Computed properties of HfTi3S3Se5 (Pm)

HfTi3S3Se5 was derived from ZrPt3S3Se5 (Pm; itself made from PtSe2 by substitution) by replacing Zr by Hf, then replacing Pt by Ti.

Structure relaxed by r2SCAN+D3(BJ) in our DFT code. Also run on that structure: LDA (VASP). Relaxed separately: rVV10 (our DFT code) and vdW-DF3-opt1 (Quantum ESPRESSO).

Computing times, on virtual CPUs of a shared AMD EPYC server
Method | k-points | One run
r2SCAN+D3(BJ) (our DFT code) | 5×9×3 | 2.1 min on 1 CPU
r2SCAN+D3(BJ) (GPAW) | 5×9×3 | not given
rVV10 (our DFT code) | 5×9×3 | 71 s on 1 CPU
vdW-DF3-opt1 (Quantum ESPRESSO) | 5×9×3 | not given
LDA (VASP) | 5×9×3 | not given
HSE06+D3(BJ) (our DFT code) | 5×9×3 | 77 s on 8 CPUs
HISS (our DFT code) | 3×5×2 | 82 s on 2 CPUs
PBEsol+DMFT (w2dynamics) | 10×6×4 | not given
One run is the wall time to compute the 12-atom cell from scratch, at fixed geometry with those k-points, plus any analysis of its bands, orbitals and charges, which differs between methods. DMFT's k-points and times are for primitive cells, which can have fewer atoms, and one run covers its bands and all the iterations of its loop.

The formation energy's elemental references include the S8 molecule. vdW-DF3-opt1 is a nonlocal van der Waals functional of the third generation, whose exchange and kernel were fitted together to molecular dimers. The density of states is a broadened average over interpolated bands, and can be 20% or more from the value at the Fermi level itself.

The crystal is monoclinic (Pm). Its primitive cell in extended XYZ format, in Å:
12
Lattice="6.1378 0 0.0032 0 3.5461 0 0.0139 0 11.9635" pbc="T T T"
S 5.2 1.773 4.543
S 2.068 0 10.618
S 1.978 0 4.477
Se 4.142 0 7.505
Se 5.127 1.773 10.446
Se 4.104 0 1.511
Se 0.992 1.773 7.489
Se 1.014 1.773 1.522
Hf 3.072 1.773 5.852
Ti 0.039 0 11.942
Ti 6.131 0 5.923
Ti 3.058 1.773 11.935

Method | Formation energy (eV/atom) | Volume per atom (Å³) | Density of states within 0.4 eV of E_F (states/eV per atom)
r2SCAN+D3(BJ) | −1.467 | 21.70 | 0.22
rVV10 | −1.265 | 22.29 | 0.31
vdW-DF3-opt1 | −1.336 | 21.02 | 0.28
LDA | n/a | n/a | 0.31

It has no band gap in r2SCAN+D3(BJ), and the states at the Fermi level are mainly Ti d. The tight-binding model GFN1-xTB has no result, as it relaxes the crystal to another structure. Dynamical mean-field theory (PBEsol+DMFT in w2dynamics; U = 3.7 eV and J = 0.57 eV on Ti d; a static U of 3 eV on S p and 3 eV on Se p) describes the paramagnet at 600 K. Such results depend on U and J, and some true Mott insulators stay metals. The paramagnet is a Fermi liquid. It has a mass enhancement of 1.1 and no large unscreened d moment.

At 0 K, rVV10 finds a vibration that is very soft or unstable.